Relaxed structures: In2AlNSb2

Films of In2AlNSb2 with (100) faces were cut to different thicknesses. Each has the bulk's composition, and bare surfaces. Indices refer to the conventional cell of the ordered crystal (I-4m2). The in-plane lattice was held at the bulk's, and all atoms relaxed.

In2AlNSb2 (I-4m2), relaxed in PBEsol (VASP):
{"group": "I-4m2", "cell": {"a": 4.135, "c": 17.831}, "sites": [["Al", "2b", 0, 0, 0.5], ["In", "4e", 0, 0, 0.1949], ["N", "2d", 0, 0.5, 0.75], ["Sb", "4f", 0, 0.5, 0.09]]}

The (100) surface of In2AlNSb2 (I-4m2), 4.1 Å film, relaxed in PBEsol (VASP):
12
Lattice="4.135 0 0 0 17.8298 0 0 0 15.0601" pbc="T T F"
Sb 0 7.861 5.197
Sb 0 0.602 5.968
In 2.067 6.171 6.011
In 0 3.38 6.42
N 2.067 4.171 6.447
Al 2.067 0.103 7.503
Al 0 9.018 7.557
In 2.067 12.295 8.64
N 0 13.086 8.613
In 0 15.086 9.049
Sb 2.067 9.516 9.092
Sb 2.067 16.776 9.863

The (100) surface of In2AlNSb2 (I-4m2), 6.2 Å film, relaxed in PBEsol (VASP):
18
Lattice="4.135 0 0 0 17.8298 0 0 0 17.1203" pbc="T T F"
Sb 0 1.913 5.964
Sb 0 7.215 6.076
N 0 13.197 6.746
In 2.067 12.393 6.8
Al 2.067 0.61 6.923
In 2.067 5.592 6.951
In 0 3.076 8.56
N 2.067 4.193 8.56
Al 0 8.33 8.56
Sb 2.067 10.057 8.56
In 0 14.351 8.56
Sb 2.067 16.334 8.56
Al 2.067 0.61 10.198
In 2.067 5.592 10.169
In 2.067 12.393 10.321
N 0 13.197 10.375
Sb 0 7.215 11.044
Sb 0 1.913 11.156

The (100) surface of In2AlNSb2 (I-4m2), 8.2 Å film, relaxed in PBEsol (VASP):
24
Lattice="4.135 0 0 0 17.8298 0 0 0 19.1804" pbc="T T F"
Sb 0 6.682 6.071
Sb 0 2.17 6.424
In 2.067 12.691 6.434
N 0 13.389 6.501
Al 2.067 0.756 7.182
In 2.067 5.419 7.463
Sb 2.067 10.185 7.829
Al 0 8.525 8.011
In 0 14.529 8.286
Sb 2.067 16.409 8.67
In 0 3.103 9.142
N 2.067 4.207 9.193
In 2.067 12.018 10.039
N 0 13.122 9.987
Sb 0 7.494 10.511
In 2.067 5.614 10.894
Al 2.067 17.44 11.17
Sb 0 1.27 11.351
In 0 14.334 11.718
Al 0 9.671 11.999
In 0 3.776 12.746
N 2.067 4.474 12.68
Sb 2.067 11.085 12.757
Sb 2.067 15.597 13.11
